Relaxed structures: SnSiC2

Biaxial strain was applied to SnSiC2 in the (0001) plane. Positive strain is tensile. Indices refer to the conventional cell of the ordered crystal (P3m1). The atoms and the rest of the lattice relaxed, so that the only stress is the imposed one.

SnSiC2 (P3m1), -0.75% biaxial strain in the (0001) plane, relaxed in PBEsol (VASP):
{"group": "P3m1", "cell": {"a": 3.29, "c": 5.497}, "sites": [["C", "1b", "1/3", "2/3", 0.1567], ["C", "1c", "2/3", "1/3", 0.5997], ["Si", "1b", "1/3", "2/3", 0.4947], ["Sn", "1c", "2/3", "1/3", 0.9989]]}

SnSiC2 (P3m1), -1.5% biaxial strain in the (0001) plane, relaxed in PBEsol (VASP):
{"group": "P3m1", "cell": {"a": 3.265, "c": 5.51}, "sites": [["C", "1b", "1/3", "2/3", 0.1577], ["C", "1c", "2/3", "1/3", 0.6], ["Si", "1b", "1/3", "2/3", 0.4945], ["Sn", "1c", "2/3", "1/3", 0.9978]]}

SnSiC2 (P3m1), -2.25% biaxial strain in the (0001) plane, relaxed in PBEsol (VASP):
{"group": "P3m1", "cell": {"a": 3.24, "c": 5.522}, "sites": [["C", "1b", "1/3", "2/3", 0.1588], ["C", "1c", "2/3", "1/3", 0.6003], ["Si", "1b", "1/3", "2/3", 0.4942], ["Sn", "1c", "2/3", "1/3", 0.9967]]}

SnSiC2 (P3m1), -2.25% biaxial strain in the (0001) plane, other dimensions held, relaxed in PBEsol (VASP):
{"group": "P3m1", "cell": {"a": 3.24, "c": 5.485}, "sites": [["C", "1b", "1/3", "2/3", 0.1583], ["C", "1c", "2/3", "1/3", 0.6001], ["Si", "1b", "1/3", "2/3", 0.4946], ["Sn", "1c", "2/3", "1/3", 0.997]]}
